Relaxed structures: IrNiSi2

Shear strain was applied to IrNiSi2 between [100] and [001]. The strain is the decrease of the right angle between them, in hundredths of a radian. Indices refer to the conventional cell of the ordered crystal (Pmn21). Only the atoms relaxed in the strained cells.

IrNiSi2 (Pmn21), +0.75% shear strain between [100] and [001], relaxed in r2SCAN (VASP):
{"group": "Pc", "cell": {"a": 3.449, "b": 5.23, "c": 6.802, "beta": 120.03}, "sites": [["Ir", "2a", 0.1962, 0.2454, 0.6959], ["Ni", "2a", 0.301, 0.2528, 0.301], ["Si", "2a", 0.5827, 0.0698, 0.0815], ["Si", "2a", 0.9201, 0.4298, 0.9215]]}

IrNiSi2 (Pmn21), +0.75% shear strain between [100] and [001], relaxed in PBEsol (Quantum ESPRESSO):
{"group": "Pc", "cell": {"a": 3.443, "b": 5.214, "c": 6.763, "beta": 120.17}, "sites": [["Ir", "2a", 0.1944, 0.2435, 0.6941], ["Ni", "2a", 0.3032, 0.2547, 0.3032], ["Si", "2a", 0.5847, 0.0715, 0.0835], ["Si", "2a", 0.9177, 0.4308, 0.9192]]}

IrNiSi2 (Pmn21), +0.75% shear strain between [100] and [001], relaxed in LDA (SIESTA):
{"group": "Pc", "cell": {"a": 3.427, "b": 5.188, "c": 6.721, "beta": 120.23}, "sites": [["Ir", "2a", 0.1934, 0.2433, 0.6932], ["Ni", "2a", 0.3034, 0.2548, 0.3034], ["Si", "2a", 0.5858, 0.0733, 0.0845], ["Si", "2a", 0.9174, 0.4299, 0.9189]]}

IrNiSi2 (Pmn21), +1.5% shear strain between [100] and [001], relaxed in r2SCAN (VASP):
{"group": "Pc", "cell": {"a": 3.449, "b": 5.23, "c": 6.78, "beta": 119.71}, "sites": [["Ir", "2a", 0.1966, 0.2454, 0.696], ["Ni", "2a", 0.3009, 0.2528, 0.301], ["Si", "2a", 0.584, 0.0697, 0.0815], ["Si", "2a", 0.9186, 0.4299, 0.9215]]}

IrNiSi2 (Pmn21), +1.5% shear strain between [100] and [001], relaxed in PBEsol (Quantum ESPRESSO):
{"group": "Pc", "cell": {"a": 3.443, "b": 5.214, "c": 6.741, "beta": 119.85}, "sites": [["Ir", "2a", 0.1946, 0.2435, 0.6942], ["Ni", "2a", 0.3032, 0.2548, 0.3032], ["Si", "2a", 0.586, 0.0715, 0.0835], ["Si", "2a", 0.9162, 0.4309, 0.9192]]}

IrNiSi2 (Pmn21), +1.5% shear strain between [100] and [001], relaxed in LDA (SIESTA):
{"group": "Pc", "cell": {"a": 3.428, "b": 5.188, "c": 6.699, "beta": 119.91}, "sites": [["Ir", "2a", 0.1936, 0.2433, 0.6932], ["Ni", "2a", 0.3035, 0.2548, 0.3034], ["Si", "2a", 0.587, 0.0732, 0.0845], ["Si", "2a", 0.9159, 0.4299, 0.9189]]}

IrNiSi2 (Pmn21), +2.25% shear strain between [100] and [001], relaxed in r2SCAN (VASP):
{"group": "Pc", "cell": {"a": 3.449, "b": 5.23, "c": 6.758, "beta": 119.39}, "sites": [["Ir", "2a", 0.1969, 0.2454, 0.696], ["Ni", "2a", 0.3008, 0.2528, 0.301], ["Si", "2a", 0.5852, 0.0697, 0.0815], ["Si", "2a", 0.9171, 0.43, 0.9215]]}

IrNiSi2 (Pmn21), +2.25% shear strain between [100] and [001], relaxed in PBEsol (Quantum ESPRESSO):
{"group": "Pc", "cell": {"a": 3.443, "b": 5.214, "c": 6.719, "beta": 119.53}, "sites": [["Ir", "2a", 0.1949, 0.2435, 0.6942], ["Ni", "2a", 0.3032, 0.2548, 0.3031], ["Si", "2a", 0.5873, 0.0714, 0.0835], ["Si", "2a", 0.9146, 0.431, 0.9192]]}

IrNiSi2 (Pmn21), +2.25% shear strain between [100] and [001], relaxed in LDA (SIESTA):
{"group": "Pc", "cell": {"a": 3.428, "b": 5.188, "c": 6.677, "beta": 119.59}, "sites": [["Ir", "2a", 0.1939, 0.2433, 0.6933], ["Ni", "2a", 0.3035, 0.2548, 0.3033], ["Si", "2a", 0.5883, 0.0732, 0.0845], ["Si", "2a", 0.9143, 0.4301, 0.9189]]}
